Relaxed structures: BaMnO3

Biaxial strain was applied to BaMnO3 in the (0001) plane. Positive strain is tensile. The atoms and the rest of the lattice relaxed, so that the only stress is the imposed one.

BaMnO3 (P63/mmc), -1.5% biaxial strain in the (0001) plane, spin-polarized, relaxed in PBEsol (GPAW):
{"group": "P6_3/mmc", "cell": {"a": 5.577, "c": 4.886}, "sites": [["Ba", "2d", "1/3", "2/3", 0.75], ["Mn", "2a", 0, 0, 0], ["O", "6h", 0.1514, 0.3027, 0.25]]}

BaMnO3 (P63/mmc), -0.75% biaxial strain in the (0001) plane, spin-polarized, relaxed in PBEsol (GPAW):
{"group": "P6_3/mmc", "cell": {"a": 5.62, "c": 4.878}, "sites": [["Ba", "2d", "1/3", "2/3", 0.75], ["Mn", "2a", 0, 0, 0], ["O", "6h", 0.1505, 0.3011, 0.25]]}

BaMnO3 (P63/mmc), +0.75% biaxial strain in the (0001) plane, spin-polarized, relaxed in PBEsol (GPAW):
{"group": "P6_3/mmc", "cell": {"a": 5.704, "c": 4.864}, "sites": [["Ba", "2d", "1/3", "2/3", 0.75], ["Mn", "2a", 0, 0, 0], ["O", "6h", 0.1489, 0.2979, 0.25]]}

BaMnO3 (P63/mmc), +1.5% biaxial strain in the (0001) plane, spin-polarized, relaxed in PBEsol (GPAW):
{"group": "P6_3/mmc", "cell": {"a": 5.747, "c": 4.858}, "sites": [["Ba", "2d", "1/3", "2/3", 0.75], ["Mn", "2a", 0, 0, 0], ["O", "6h", 0.1481, 0.2962, 0.25]]}

BaMnO3 (P63/mmc), +1.5% biaxial strain in the (0001) plane, other dimensions held, spin-polarized, relaxed in PBEsol (GPAW):
{"group": "P6_3/mmc", "cell": {"a": 5.747, "c": 4.871}, "sites": [["Ba", "2d", "1/3", "2/3", 0.75], ["Mn", "2a", 0, 0, 0], ["O", "6h", 0.148, 0.296, 0.25]]}
